Crystal record: HfTaZr (Imma)

HfTaZr was derived from HfTaNb (P3m1) by replacing Nb by Zr, then relaxing it anew from a structure of space group Imma.

Method
We optimised the atoms and lattice with plane-wave PBEsol in VASP, keeping the symmetry. For comparison we relaxed it with the machine-learned potential PET-MAD-S 1.6 and r2SCAN (VASP).

Computing times, on virtual CPUs of a shared Intel Xeon server
Method | k-points | One run
PBEsol (VASP) | 10×10×10 | 2.5 min on 2 CPUs
r2SCAN (VASP) | 10×10×10 | 2.6 min on 6 CPUs
RPA@r2SCAN (VASP) | n/a | 4.1 h on 16 CPUs
PET-MAD-S 1.6 | n/a | under 1 s on 1 CPU
One run is the wall time to compute the 6-atom cell from scratch, at fixed geometry with those k-points, plus any analysis of its bands, orbitals and charges, which differs between methods. The RPA's time for a cell covers about twenty starts of its program, on the primitive cell and several k-meshes, which count as one run.

A machine-learned potential finds that this structure, once disturbed, distorts and gains at least 99 meV per atom. The density of states is a broadened average over interpolated bands, and can be 20% or more from the value at the Fermi level itself.

Structure
Orthorhombic, Imma (No. 74), with a = 5.329 Å, b = 5.732 Å, c = 8.132 Å
Zr 4a (0, 0, 0)
Hf 4e (0, 1/4, 0.374)
Ta 4d (1/4, 1/4, 3/4)

Stability
At 0 K, PET-MAD-S 1.6 finds it unstable, with imaginary vibration at the zone centre (down to 33i cm⁻¹). In PBEsol another structure, of space group P3m1, lies 144 meV/atom lower. The RPA's numerical error is about 5 meV per atom in a crystal with a clear gap and 15 in one without, or at times three times that, so it doesn't resolve smaller differences. Between two structures, the frozen 4f shell of Hf or Ta can add up to 5 meV per atom for each 1% by which their volumes differ. In RPA@r2SCAN (VASP), at the PBEsol geometry and so with some strain energy, this crystal's formation energy from the elements is 0.327 eV/atom, and another structure, of space group P3m1, lies 174 meV/atom lower.

Properties
Property | Method and value
Formation energy (eV/atom) | PBEsol gives 0.266, PET-MAD-S 1.6 gives 0.195, r2SCAN gives 0.307
Volume per atom (Å³) | PBEsol gives 20.70, PET-MAD-S 1.6 gives 21.62, r2SCAN gives 21.47
Bulk modulus (GPa) | PET-MAD-S 1.6 gives 99
Density of states at E_F (states/eV per atom) | PBEsol gives 2.16, r2SCAN gives 2.05

It has no band gap in PBEsol, and the states at the Fermi level are mainly Hf d, Ta d and Zr d.